Relaxed structures: NaI

In NaI, a fraction x of the I atoms was replaced by F. Every composition used one cell of 8 atoms with 4 of these sites, and the atoms and the lattice relaxed.

Na4I3F (Pm-3m), unstable to distortion according to a learned potential, relaxed in PBEsol (VASP):
{"group": "Pm-3m", "cell": {"a": 6.182}, "sites": [["F", "1b", 0.5, 0.5, 0.5], ["I", "3d", 0, 0, 0.5], ["Na", "1a", 0, 0, 0], ["Na", "3c", 0, 0.5, 0.5]]}

Na4I3F (Pm-3m), unstable to distortion according to a learned potential, relaxed in LDA (Quantum ESPRESSO):
{"group": "Pm-3m", "cell": {"a": 6.043}, "sites": [["F", "1b", 0.5, 0.5, 0.5], ["I", "3d", 0, 0, 0.5], ["Na", "1a", 0, 0, 0], ["Na", "3c", 0, 0.5, 0.5]]}

Na2IF (P4/mmm), relaxed in PBEsol (VASP):
{"group": "P4/mmm", "cell": {"a": 4.177, "c": 5.798}, "sites": [["F", "1b", 0, 0, 0.5], ["I", "1c", 0.5, 0.5, 0], ["Na", "1a", 0, 0, 0], ["Na", "1d", 0.5, 0.5, 0.5]]}

Na2IF (P4/mmm), relaxed in LDA (Quantum ESPRESSO):
{"group": "P4/mmm", "cell": {"a": 4.088, "c": 5.657}, "sites": [["F", "1b", 0, 0, 0.5], ["I", "1c", 0.5, 0.5, 0], ["Na", "1a", 0, 0, 0], ["Na", "1d", 0.5, 0.5, 0.5]]}

Na4IF3 (Pm-3m), unstable to distortion according to a learned potential, relaxed in LDA (Quantum ESPRESSO):
{"group": "Pm-3m", "cell": {"a": 5.286}, "sites": [["F", "3c", 0, 0.5, 0.5], ["I", "1a", 0, 0, 0], ["Na", "1b", 0.5, 0.5, 0.5], ["Na", "3d", 0, 0, 0.5]]}
